Relaxed structures: Ru4CoAl5

In Ru4CoAl5, every Co atom was replaced by Ni, Rh or Pt. Each began in the structure of Ru4CoAl5, and the atoms and the lattice relaxed within its symmetry.

Ru4CoAl5 (P4/mmm), relaxed in optB88-vdW (VASP):
{"group": "P4/mmm", "cell": {"a": 2.98, "c": 14.823}, "sites": [["Al", "1d", 0.5, 0.5, 0.5], ["Al", "2h", 0.5, 0.5, 0.095], ["Al", "2h", 0.5, 0.5, 0.2967], ["Co", "1a", 0, 0, 0], ["Ru", "2g", 0, 0, 0.194], ["Ru", "2g", 0, 0, 0.3984]]}

Ru4CoAl5 (P4/mmm), relaxed in r2SCAN+rVV10 (our DFT code):
{"group": "P4/mmm", "cell": {"a": 2.953, "c": 14.712}, "sites": [["Al", "1d", 0.5, 0.5, 0.5], ["Al", "2h", 0.5, 0.5, 0.0951], ["Al", "2h", 0.5, 0.5, 0.2967], ["Co", "1a", 0, 0, 0], ["Ru", "2g", 0, 0, 0.1941], ["Ru", "2g", 0, 0, 0.3985]]}

Ru4CoAl5 (P4/mmm), relaxed in r2SCAN-L (VASP):
{"group": "P4/mmm", "cell": {"a": 2.968, "c": 14.779}, "sites": [["Al", "1d", 0.5, 0.5, 0.5], ["Al", "2h", 0.5, 0.5, 0.0946], ["Al", "2h", 0.5, 0.5, 0.2964], ["Co", "1a", 0, 0, 0], ["Ru", "2g", 0, 0, 0.1938], ["Ru", "2g", 0, 0, 0.3983]]}

Ru4CoAl5 (P4/mmm), relaxed in LDA (SIESTA):
{"group": "P4/mmm", "cell": {"a": 2.933, "c": 14.607}, "sites": [["Al", "1d", 0.5, 0.5, 0.5], ["Al", "2h", 0.5, 0.5, 0.0944], ["Al", "2h", 0.5, 0.5, 0.2965], ["Co", "1a", 0, 0, 0], ["Ru", "2g", 0, 0, 0.1939], ["Ru", "2g", 0, 0, 0.3984]]}

Ru4NiAl5 (P4/mmm), relaxed in optB88-vdW (VASP):
{"group": "P4/mmm", "cell": {"a": 3.001, "c": 14.722}, "sites": [["Al", "1d", 0.5, 0.5, 0.5], ["Al", "2h", 0.5, 0.5, 0.0975], ["Al", "2h", 0.5, 0.5, 0.2965], ["Ni", "1a", 0, 0, 0], ["Ru", "2g", 0, 0, 0.1932], ["Ru", "2g", 0, 0, 0.3982]]}

Ru4NiAl5 (P4/mmm), relaxed in r2SCAN+rVV10 (our DFT code):
{"group": "P4/mmm", "cell": {"a": 2.974, "c": 14.602}, "sites": [["Al", "1d", 0.5, 0.5, 0.5], ["Al", "2h", 0.5, 0.5, 0.0973], ["Al", "2h", 0.5, 0.5, 0.2963], ["Ni", "1a", 0, 0, 0], ["Ru", "2g", 0, 0, 0.1932], ["Ru", "2g", 0, 0, 0.3982]]}

Ru4NiAl5 (P4/mmm), relaxed in r2SCAN-L (VASP):
{"group": "P4/mmm", "cell": {"a": 2.989, "c": 14.669}, "sites": [["Al", "1d", 0.5, 0.5, 0.5], ["Al", "2h", 0.5, 0.5, 0.0971], ["Al", "2h", 0.5, 0.5, 0.2963], ["Ni", "1a", 0, 0, 0], ["Ru", "2g", 0, 0, 0.193], ["Ru", "2g", 0, 0, 0.3981]]}

Ru4RhAl5 (P4/mmm), relaxed in optB88-vdW (VASP):
{"group": "P4/mmm", "cell": {"a": 3.001, "c": 14.989}, "sites": [["Al", "1d", 0.5, 0.5, 0.5], ["Al", "2h", 0.5, 0.5, 0.1026], ["Al", "2h", 0.5, 0.5, 0.3003], ["Rh", "1a", 0, 0, 0], ["Ru", "2g", 0, 0, 0.2], ["Ru", "2g", 0, 0, 0.4003]]}

Ru4RhAl5 (P4/mmm), relaxed in r2SCAN+rVV10 (our DFT code):
{"group": "P4/mmm", "cell": {"a": 2.975, "c": 14.867}, "sites": [["Al", "1d", 0.5, 0.5, 0.5], ["Al", "2h", 0.5, 0.5, 0.1024], ["Al", "2h", 0.5, 0.5, 0.3002], ["Rh", "1a", 0, 0, 0], ["Ru", "2g", 0, 0, 0.1999], ["Ru", "2g", 0, 0, 0.4002]]}

Ru4RhAl5 (P4/mmm), relaxed in r2SCAN-L (VASP):
{"group": "P4/mmm", "cell": {"a": 2.992, "c": 14.941}, "sites": [["Al", "1d", 0.5, 0.5, 0.5], ["Al", "2h", 0.5, 0.5, 0.1026], ["Al", "2h", 0.5, 0.5, 0.3003], ["Rh", "1a", 0, 0, 0], ["Ru", "2g", 0, 0, 0.1999], ["Ru", "2g", 0, 0, 0.4002]]}

Ru4PtAl5 (P4/mmm), relaxed in PBEsol (our DFT code):
{"group": "P4/mmm", "cell": {"a": 3.0, "c": 14.836}, "sites": [["Al", "1d", 0.5, 0.5, 0.5], ["Al", "2h", 0.5, 0.5, 0.1083], ["Al", "2h", 0.5, 0.5, 0.3015], ["Pt", "1a", 0, 0, 0], ["Ru", "2g", 0, 0, 0.2004], ["Ru", "2g", 0, 0, 0.4004]]}

Ru4PtAl5 (P4/mmm), relaxed in optB88-vdW (VASP):
{"group": "P4/mmm", "cell": {"a": 3.027, "c": 14.961}, "sites": [["Al", "1d", 0.5, 0.5, 0.5], ["Al", "2h", 0.5, 0.5, 0.1089], ["Al", "2h", 0.5, 0.5, 0.3017], ["Pt", "1a", 0, 0, 0], ["Ru", "2g", 0, 0, 0.2004], ["Ru", "2g", 0, 0, 0.4004]]}

Ru4PtAl5 (P4/mmm), relaxed in r2SCAN+rVV10 (our DFT code):
{"group": "P4/mmm", "cell": {"a": 2.999, "c": 14.832}, "sites": [["Al", "1d", 0.5, 0.5, 0.5], ["Al", "2h", 0.5, 0.5, 0.1086], ["Al", "2h", 0.5, 0.5, 0.3014], ["Pt", "1a", 0, 0, 0], ["Ru", "2g", 0, 0, 0.2002], ["Ru", "2g", 0, 0, 0.4003]]}

Ru4PtAl5 (P4/mmm), relaxed in r2SCAN-L (VASP):
{"group": "P4/mmm", "cell": {"a": 3.017, "c": 14.908}, "sites": [["Al", "1d", 0.5, 0.5, 0.5], ["Al", "2h", 0.5, 0.5, 0.1088], ["Al", "2h", 0.5, 0.5, 0.3015], ["Pt", "1a", 0, 0, 0], ["Ru", "2g", 0, 0, 0.2004], ["Ru", "2g", 0, 0, 0.4004]]}

Ru4PtAl5 (P4/mmm), relaxed in LDA (SIESTA):
{"group": "P4/mmm", "cell": {"a": 2.978, "c": 14.74}, "sites": [["Al", "1d", 0.5, 0.5, 0.5], ["Al", "2h", 0.5, 0.5, 0.1083], ["Al", "2h", 0.5, 0.5, 0.3016], ["Pt", "1a", 0, 0, 0], ["Ru", "2g", 0, 0, 0.2005], ["Ru", "2g", 0, 0, 0.4004]]}
